Computed properties of C10H7Cl2NO3S (P-1)

This crystal was built from C10H7Br2NO3S (P-1) by replacing Br by Cl.

Method
VASP relaxed the cell in HSE06+D3, with PBE PAW potentials (H, C, N, O, S, Cl), a 520 eV cutoff, Gaussian smearing of 0.02 eV, 25% exact exchange screened at 0.2 1/Å, and energies, forces and stresses corrected to twice the k-points along each axis by r2SCAN's change. A copy was also relaxed with r2SCAN+D3(BJ) (our DFT code).

Computing times, on virtual CPUs of a shared Intel Xeon server
Method | k-points | One run
HSE06+D3 (VASP) | 4×2×1 | not given
r2SCAN+D3(BJ) (our DFT code) | 5×3×1 | 70 s on 2 CPUs
DD-RSH-CAM (our DFT code) | 3×2×1 | 2.3 min on 2 CPUs
One run is the wall time to compute the 48-atom cell from scratch, at fixed geometry with those k-points, plus any analysis of its bands, orbitals and charges, which differs between methods. One run of DD-RSH-CAM (our DFT code) leaves out the run for its permittivity. Semilocal runs correct the energies, forces and stresses of HSE06+D3 (VASP) for a coarse k-mesh, and a single run's time leaves them out.

The formation energy's elemental references include diamond-cubic C and the S8 molecule. HSE06+D3 (VASP): In tests on layered crystals, this functional mostly had a layer's own lattice within 1%, but put the layers 2 to 3% too far apart. The HSE06+D3 k-mesh is coarse, which can put its gap about 0.05 eV off.

Properties
Method | Band gap (eV) | Formation energy (eV/atom) | Volume per atom (Å³) | Harmonic-mean electron mass (m_e)
HSE06+D3 | 3.79 | n/a | 12.42 | n/a
r2SCAN+D3(BJ) | 2.92 | −0.292 | 11.98 | 5.764

In HSE06+D3 the gap is indirect; the valence edge is mainly C p and Cl p; the conduction edge is mainly C p and O p. The hybrid DD-RSH-CAM in our DFT code disagrees on the band gap, giving 5.55 eV. The machine-learned potential SevenNet-0+D3(BJ) has no result, as it relaxes the crystal to another structure.

Structure
Triclinic, P-1 (No. 2), with a = 4.735 Å, b = 7.181 Å, c = 18.321 Å, α = 87.0°, β = 87.9°, γ = 73.5°
H 2i (0.582, 0.712, 0.0042), 2i (0.723, 0.103, 0.0268), 2i (0.719, 0.348, 0.0313), 2i (0.276, 0.622, 0.1074), 2i (0.038, 0.208, 0.9262), 2i (0.204, 0.060, 0.0912), 2i (0.498, 0.109, 0.8695)
C 2i (0.342, 0.756, 0.0022), 2i (0.200, 0.763, 0.0780), 2i (0.266, 0.920, 0.1214), 2i (0.107, 0.948, 0.1938), 2i (0.152, 0.045, 0.3212), 2i (0.272, 0.192, 0.3514), 2i (0.389, 0.287, 0.2936), 2i (0.342, 0.209, 0.2243), 2i (0.293, 0.262, 0.4181), 2i (0.500, 0.429, 0.3157)
N 2i (0.196, 0.064, 0.2437)
O 2i (0.088, 0.124, 0.7879), 2i (0.399, 0.259, 0.1631), 2i (0.045, 0.930, 0.3530)
S 2i (0.458, 0.446, 0.4088)
Cl 2i (0.175, 0.198, 0.5007), 2i (0.338, 0.424, 0.7331)